Computed properties of MgPb3S2SeTe (I4mm)

MgPb3S2SeTe was modelled from Pb4S2SeTe (P4mm; itself made from PbS by substitution) by replacing 25% of the Pb by Mg in an ordered pattern.

How was it computed?
We optimised the atoms and lattice with plane-wave r2SCAN in VASP, keeping the symmetry. We then ran the hybrid HSE06 (VASP) on the result.

Computing times, on virtual CPUs of a shared Intel Xeon server
Method | k-points | One run
r2SCAN (VASP) | 5×5×5 | 3.9 min on 6 CPUs
TASK (VASP) | 5×5×5 | 14 min on 2 CPUs
HSE06 (VASP) | 6×6×6 | 1.7 h on 16 CPUs
One run is the wall time to compute the 16-atom cell from scratch, at fixed geometry with those k-points, plus any analysis of its bands, orbitals and charges, which differs between methods. HSE06 (VASP) takes its exact exchange from every second k-point along each axis.

A machine-learned potential finds that this structure, once disturbed, distorts and gains at least 11 meV per atom. Spin-orbit coupling is left out of the properties listed below, though the crystal holds Pb and Te. The formation energy's elemental references include the S8 molecule.

Where are the atoms?
data_MgPb3S2SeTe
_symmetry_space_group_name_H-M 'I4mm'
_symmetry_Int_Tables_number 107
_cell_length_a 6.005
_cell_length_b 6.005
_cell_length_c 25.004
_cell_angle_alpha 90
_cell_angle_beta 90
_cell_angle_gamma 90
loop_
_atom_site_label
_atom_site_fract_x
_atom_site_fract_y
_atom_site_fract_z
S1 0 0 0.2568
S2 0 0 0.7298
S3 0 0.5 0.13
Se1 0 0 0.0092
Se2 0 0 0.5249
Te1 0 0.5 0.3809
Pb1 0 0.5 0.0102
Mg1 0 0 0.3554
Pb2 0 0 0.8495
Pb3 0 0.5 0.2398
Pb4 0 0 0.1243
Mg2 0 0 0.6284

What is known of its stability?
At 0 K, the machine-learned potential PET-OMat-S finds it unstable, with imaginary vibration at the zone centre (down to 149i cm⁻¹).

What does the calculation predict?
Band gap (eV): r2SCAN gives 0.94, HSE06 gives 1.17
Formation energy (eV/atom): r2SCAN gives −0.748
Volume per atom (Å³): r2SCAN gives 28.18
Harmonic-mean electron mass (m_e): r2SCAN gives 0.279

In r2SCAN the gap is direct in this ordered cell; the valence edge is mainly Se p and Pb s; the conduction edge is mainly Pb p. PBEsol in the program VASP disagrees on the band gap, giving 0.41 eV. TASK in the program VASP disagrees on the band gap, giving 1.58 eV.